Monoclinic Ag2NiP2O7 from first principles

The starting structure is that of Li2CuP2O7 (C2/c), with Cu replaced by Ni, and Li replaced by Ag.

VASP relaxed the atoms and the lattice in PBE+U, with PBE PAW potentials (O, P, Ni_pv, Ag), a 520 eV cutoff, Gaussian smearing of 0.05 eV, U = 6.2 eV on Ni d and 5×5×3 k-points along the computed cell's own vectors. r2SCAN was run once at that geometry, with no U, from the same starting spins. The spins are collinear and spin–orbit coupling is left out, so no moment has an orbital part. An atom's moment is the part within a sphere round it, so the atoms' moments needn't add up to the cell's. In a test, such moments on V to Ni lay typically 0.2 to 0.4 μB from measured ordered moments. In a test, a search of spin orders like the one below ended with antiparallel spins for three in four known antiferromagnets, and with parallel ones for seven in eight ferromagnets.

Computing times, on virtual CPUs of a shared Intel Xeon server
Method | k-points | Work | Runs | Total CPU time
PBE+U (VASP) | 5×5×3 | 1 cell of 24 atoms, relaxed | 6 | 16 h
r2SCAN (VASP) | 5×5×3 | 1 cell of 24 atoms, fixed geometry | 1 | 3.8 h
A total includes any relaxation, mostly from another method's geometry, and further runs for band edges, spin states, other properties or references, whose cells and meshes can differ.

The atoms moved far, or the cell changed much in shape, as it relaxed. So its bonds may not be those of the starting structure. The PBE+U formation energy is against the pure elements, each relaxed by the same method but with no U on Ni. It includes the fitted corrections of Wang et al. (2021) that the Materials Project uses: −0.687 eV for each O and −2.541 eV for each Ni. In a test on known compounds, such values lay typically 0.05 eV per atom from measured enthalpies, and over 0.18 in one case of ten. It doesn't show whether the crystal is stable against other compounds.

The crystal is monoclinic, C2/c (No. 15), with a = 16.902 Å, b = 5.010 Å, c = 9.084 Å, β = 115.7°. These and the sites are of the conventional cell, and the computed one has 24 atoms.

Element | Site | Position | Spin moment in PBE+U (μB) | Spin moment in r2SCAN (μB)
O | 8f | 0.0966, 0.1975, 0.1824 | 0.03 | 0.04
O | 8f | 0.0915, 0.1718, 0.4595 | 0.04 | 0.07
O | 8f | 0.3351, 0.0680, 0.1071 | 0.01 | 0.01
O | 4e | 0, 0.5180, 1/4 | 0.00 | 0.00
P | 8f | 0.0941, 0.3568, 0.3266 | 0.00 | 0.00
Ni | 4a | 0, 0, 0 | 1.81 | 1.71
Ag | 8f | 0.2197, 0.1313, 0.1524 | 0.00 | 0.00

Net spin moment of the 24-atom cell: PBE+U gives 4.00 μB, r2SCAN gives 4.00 μB
Formation energy: PBE+U gives −1.895 eV/atom
Volume: PBE+U gives 14.44 Å³ per atom

In PBE+U the state given has parallel spins, and a gap at the computed k-points. Its spins started with sizes of 3 μB on Ni. The crystal was first relaxed from a start with parallel spins, and one other pattern of signs was then tried at that geometry. The first state is the one given. The other had antiparallel spins that cancel, and lay within 1 meV per atom of Ni of it, above or below. So small a difference leaves the true order open. The relaxation kept the symmetry of the atoms and their starting spins. Any distortions of under 0.02 Å were then averaged out.